Sr3Ni10O17 (C2/m)

The starting structure is that of Ba3Co10O17 (R-3m), with Co replaced by Ni, and Ba replaced by Sr.

VASP relaxed the atoms and the lattice in PBE+U, with PBE PAW potentials (O, Ni_pv, Sr_sv), a 520 eV cutoff, Gaussian smearing of 0.05 eV, U = 6.2 eV on Ni d and 5×5×5 k-points along the computed cell's own vectors. r2SCAN was run once at that geometry, with no U, from the same starting spins. The spins are collinear and spin–orbit coupling is left out, so no moment has an orbital part. An atom's moment is the part within a sphere round it, so the atoms' moments needn't add up to the cell's. In a test, such moments on V to Ni lay typically 0.2 to 0.4 μB from measured ordered moments. In a test, a search of spin orders like the one below ended with antiparallel spins for three in four known antiferromagnets, and with parallel ones for seven in eight ferromagnets.

Computing times, on virtual CPUs of a shared Intel Xeon server
Method | k-points | Work | Runs | Total CPU time
PBE+U (VASP) | 5×5×5 | 1 cell of 30 atoms, relaxed | 21 | 100 h
r2SCAN (VASP) | 5×5×5 | 1 cell of 30 atoms, fixed geometry | 1 | 7.5 h
A total includes any relaxation, mostly from another method's geometry, and further runs for band edges, spin states, other properties or references, whose cells and meshes can differ.

In a metal, r2SCAN tends to overstate moments. The PBE+U formation energy is against the pure elements, each relaxed by the same method but with no U on Ni. It includes the fitted corrections of Wang et al. (2021) that the Materials Project uses: −0.687 eV for each O and −2.541 eV for each Ni. In a test on known compounds, such values lay typically 0.05 eV per atom from measured enthalpies, and over 0.18 in one case of ten. It doesn't show whether the crystal is stable against other compounds.

The crystal is monoclinic, C2/m (No. 12), with a = 9.835 Å, b = 5.678 Å, c = 12.819 Å, β = 105.4°. These and the sites are of the conventional cell, and the computed one has 30 atoms.

Element | Site | Position | Spin moment in PBE+U (μB) | Spin moment in r2SCAN (μB)
O | 8j | 0.1183, 0.2338, 0.5825 | 0.00 | −0.06
O | 4i | 0.1376, 0, 0.4071 | 0.05 | 0.14
O | 4i | 0.3530, 0, 0.5851 | −0.08 | −0.07
O | 4i | 0.1048, 0, 0.7995 | 0.16 | 0.18
O | 8j | 0.1528, 0.2567, 0.1981 | 0.16 | 0.18
O | 4e | 1/4, 1/4, 0 | −0.15 | −0.04
O | 2b | 0, 1/2, 0 | −0.15 | −0.04
Ni | 2c | 0, 0, 1/2 | −1.07 | −0.78
Ni | 4i | 0.2336, 0, 0.6978 | −1.70 | −1.49
Ni | 4i | 0.6967, 0, 0.0876 | 1.62 | 1.37
Ni | 4f | 1/4, 1/4, 1/2 | 0.96 | 0.61
Ni | 4i | 0.0876, 0, 0.2578 | 2.02 | 1.78
Ni | 2d | 0, 1/2, 1/2 | −1.68 | −1.53
Sr | 4i | 0.3903, 0, 0.1678 | 0.00 | 0.00
Sr | 2a | 0, 0, 0 | −0.01 | −0.01

Property | Method and value
Net spin moment of the 30-atom cell | PBE+U gives 3.61 μB, r2SCAN gives 3.19 μB
Formation energy | PBE+U gives −1.426 eV/atom
Volume | PBE+U gives 11.50 Å³ per atom

In PBE+U the state given has antiparallel spins that don't cancel, and no gap or one of under 0.1 eV. Its spins started with sizes of 3 μB on Ni. The crystal was first relaxed from a start with parallel spins, and two other patterns of signs were then tried at that geometry. The lower lay 22 meV per atom of Ni below the first state, so it was relaxed in its turn and is the one given. The first had parallel spins, with a net moment of 16.00 μB for this cell. An order that wasn't tried may lie lower. The relaxation kept the symmetry of the atoms and their starting spins. Any distortions of under 0.02 Å were then averaged out. The crystal started in the space group R-3m and ended in C2/m. That change may belong to this one state at 0 K, and need not be seen in a sample.